MgSc3O (Pmmm)

The starting structure is a calculated one from the Alexandria database (agm003130587).

How was it computed?
We optimised the atoms and lattice with plane-wave r2SCAN in our DFT code, keeping the symmetry. For comparison we relaxed it with the hybrid HSE06 (our DFT code).

Computing times, on virtual CPUs of a shared Intel Xeon server
Method | k-points | One run
r2SCAN (our DFT code) | 11×8×5 | 41 s on 1 CPU
r2SCAN+D3(BJ) (our DFT code) | 11×8×5 | 34 s on 1 CPU
rMS-RPBEl (VASP) | 11×8×5 | not given
HSE06 (our DFT code) | 9×7×4 | 70 s on 2 CPUs
One run is the wall time to compute the 5-atom cell from scratch, at fixed geometry with those k-points, plus any analysis of its bands, orbitals and charges, which differs between methods.

The plasma energy is the unscreened one, from the bands' slopes on the Fermi surface, which was sampled on a fine grid of its own, and not on the k-mesh. It is not the plasmon's energy, which is shifted by transitions between bands. Among metals that have been measured, Drude fits to optical data mostly come within 10% of such values for simple and noble metals. They are up to about 40% lower for transition metals and their compounds, and lower still for strongly correlated ones. The mean over directions is a root mean square. The resistivity is only the part that phonons cause in a perfect, ordered crystal, by the Boltzmann equation with harmonic phonons and no thermal expansion. In tests, half of 74 compounds measured 1.1 to 2 times r2SCAN's value, or 1.2 to 2.1 times PBEsol's, in part from their defects. A quarter measured more, carbides often several times as much, and a few about a third less than was computed. Oxides are less sure: in IrO₂, both functionals give only about a quarter of a clean crystal's value. The mean over directions is the inverse of the mean conductivity, and is near a polycrystal's value. HSE06 tends to make a metal's bands too wide and its moments too large, so a GGA is often nearer to measurement.

What does the calculation predict?
Formation energy (eV/atom): r2SCAN gives −1.303, HSE06 gives −1.234
Volume per atom (Å³): r2SCAN gives 18.61, HSE06 gives 18.57
Resistivity from phonons at 300 K (mean over directions), in μΩ cm: r2SCAN gives 30.2
Drude plasma energy (mean over directions), in eV: r2SCAN gives 3.14

It has no band gap in r2SCAN, and the states at the Fermi level are mainly Sc d. It has none in HSE06 either.

What is known of its stability?
At 0 K, r2SCAN finds no imaginary vibration in a supercell of 120 atoms.

Where are the atoms?
{"space_group": "Pmmm (No. 47)", "abc_angstrom": [3.31, 4.329, 6.493], "angles": [90, 90, 90], "sites": [["O", "1e", 0, 0.5, 0], ["Mg", "1c", 0, 0, 0.5], ["Sc", "1a", 0, 0, 0], ["Sc", "2t", 0.5, 0.5, 0.236]]}